Crystal record: Cu4AsN7 (R3)

This crystal was derived from PdN2 (Pa-3) by replacing 12.5% of the N by As in an ordered pattern, then replacing Pd by Cu.

We optimised the atoms and lattice with plane-wave r2SCAN in VASP, keeping the symmetry. For comparison we relaxed it with PBEsol (VASP).

Computing times, on virtual CPUs of a shared Intel Xeon server
Method | k-points | One run
r2SCAN (VASP) | 7×7×7 | 4.9 min on 6 CPUs
PBEsol (VASP) | 7×7×7 | 2.7 min on 2 CPUs
HSE06 (VASP) | 4×4×4 | 15 min on 16 CPUs
One run is the wall time to compute the 12-atom cell from scratch, at fixed geometry with those k-points, plus any analysis of its bands, orbitals and charges, which differs between methods.

A machine-learned potential finds that this structure, once disturbed, distorts and gains at least 47 meV per atom. The density of states is a broadened average over interpolated bands, and can be 20% or more from the value at the Fermi level itself.

The crystal is trigonal (R3). Its primitive cell in fractional coordinates:
a, b, c = 5.137, 5.137, 5.137 Å; α, β, γ = 86.57°, 86.57°, 86.57°
As 0.4141 0.4141 0.4141
N 0.6076 0.6076 0.6076
N 0.0598 0.5737 0.9293
N 0.9375 0.4197 0.0557
N 0.9293 0.0598 0.5737
N 0.0557 0.9375 0.4197
N 0.5737 0.9293 0.0598
N 0.4197 0.0557 0.9375
Cu 0.9962 0.9962 0.9962
Cu 0.5168 0.9729 0.5167
Cu 0.5167 0.5168 0.9729
Cu 0.9729 0.5167 0.5168

Property | r2SCAN | PBEsol
Formation energy (eV/atom) | 0.456 | 0.437
Volume per atom (Å³) | 11.24 | 10.83
Density of states within 0.4 eV of E_F (states/eV per atom) | 0.27 | 0.29

It has no band gap in r2SCAN, and the states at the Fermi level are mainly N p and Cu d. The machine-learned potential SevenNet-0 has no result, as it relaxes the parent to another structure.

In r2SCAN it is unstable against its elements.